Relaxed structures: BiSb3Se2Te4

Sheets with different numbers of (001) layers were taken from layered BiSb3Se2Te4, stacked as in the bulk. Indices refer to the conventional cell of the ordered crystal (P1). On the hexagonal axes of the simpler crystal in which Sb and Bi aren't told apart, (001) is of the type {0001}. Each sheet stands free in vacuum, and its atoms and in-plane lattice relaxed.

BiSb3Se2Te4 (Pm), relaxed in PBE+D3(BJ) (VASP):
{"group": "Pm", "cell": {"a": 7.312, "b": 4.217, "c": 10.061, "beta": 104.02}, "sites": [["Bi", "1a", 0.6018, 0, 0.8008], ["Sb", "1a", 0.4065, 0, 0.218], ["Sb", "1b", 0.0958, 0.5, 0.7932], ["Sb", "1b", 0.9011, 0.5, 0.2064], ["Se", "1a", 0.7868, 0, 0.3598], ["Se", "1b", 0.2878, 0.5, 0.3659], ["Te", "1a", 0.0082, 0, 0.0103], ["Te", "1a", 0.2002, 0, 0.6163], ["Te", "1b", 0.5001, 0.5, 0.0146], ["Te", "1b", 0.7116, 0.5, 0.6147]]}

A sheet of BiSb3Se2Te4 (Pm), 1 layer, relaxed in PBE+D3(BJ) (VASP):
10
Lattice="7.2595 0.0015 0 -0.001 4.1827 0 0 0 20.3294" pbc="T T F"
Se 4.849 0.001 6.525
Se 1.197 2.092 6.5
Sb 2.429 0 7.918
Sb 6.049 2.093 8.009
Te 0.035 0 9.993
Te 3.596 2.092 9.959
Bi 4.845 0.001 12.023
Sb 1.193 2.092 12.071
Te 2.367 0.001 13.83
Te 6.107 2.093 13.854

A sheet of BiSb3Se2Te4 (Pm), 2 layers, relaxed in PBE+D3(BJ) (VASP):
20
Lattice="7.2803 0.0018 0 -0.0009 4.1978 0 0 0 30.1498" pbc="T T F"
Se 1.189 2.09 6.499
Se 4.852 4.19 6.526
Sb 2.419 4.189 7.908
Sb 6.051 2.091 8.002
Te 3.592 2.09 9.945
Te 0.026 4.188 9.98
Bi 4.846 4.19 11.997
Sb 1.184 2.09 12.059
Te 6.102 2.091 13.833
Te 2.37 4.189 13.812
Se 3.619 2.089 16.324
Se 7.272 4.189 16.369
Sb 4.847 4.189 17.77
Sb 1.199 2.089 17.861
Te 6.021 2.09 19.788
Te 2.446 4.188 19.823
Sb 3.616 2.089 21.897
Bi 7.278 4.189 21.854
Te 4.786 4.188 23.647
Te 1.262 2.089 23.673
